CoHg5O6 (P3m1)

CoHg5O6 was modelled from CoZn5O6 (P3m1; itself made from ZnO by substitution) by replacing Zn by Hg.

Method
PBEsol: plane-wave DFT (VASP), gave the structure
CHGNet 0.3.0: machine-learned potential, relaxed for itself
LAK: meta-GGA DFT (VASP), at the PBEsol geometry

Computing times, on virtual CPUs of a shared server
Method | k-points | One run
PBEsol (VASP) | 11×11×2 | 4.3 min on 6 CPUs
LAK (VASP) | 11×11×2 | 31 min on 16 CPUs
HSEsol (VASP) | 6×6×1 | 17 min on 16 CPUs
CHGNet 0.3.0 | n/a | under 1 s on 1 CPU
One run is the wall time to compute the 12-atom cell from scratch, at fixed geometry with those k-points, plus any analysis of its bands, orbitals and charges, which differs between methods.

A machine-learned potential finds that this structure, once disturbed, distorts and gains at least 51 meV per atom. The density of states is a broadened average over interpolated bands, and can be 20% or more from the value at the Fermi level itself. The spins were started parallel, and another order may lie lower.

Structure
The crystal is trigonal (P3m1). Its primitive cell in extended XYZ format, in Å:
12
Lattice="-1.7076 2.9577 0 -1.7076 -2.9577 0 0 0 18.9417" pbc="T T T"
O 0 0 5.001
O -1.708 0.986 2.688
O 0 0 11.647
O -1.708 0.986 8.344
O 0 0 18.246
O -1.708 0.986 14.944
Co 0 0 3.187
Hg -1.708 0.986 0.41
Hg 0 0 9.521
Hg -1.708 0.986 6.229
Hg 0 0 16.088
Hg -1.708 0.986 12.81

Properties
Property | Method and value
Formation energy (eV/atom) | PBEsol gives −0.272
Spin moment per atom (μB) | PBEsol gives 0.27, LAK gives 0.27
Volume per atom (Å³) | PBEsol gives 15.94, CHGNet 0.3.0 gives 17.10
Bulk modulus (GPa) | CHGNet 0.3.0 gives 98
Density of states within 0.4 eV of E_F (states/eV per atom) | PBEsol gives 0.31, LAK gives 0.20

It has no band gap in PBEsol, and the states at the Fermi level are mainly Co d and O p.

Stability
At 0 K, CHGNet 0.3.0 finds it unstable, with imaginary vibration in a supercell of 48 atoms (down to 36i cm⁻¹).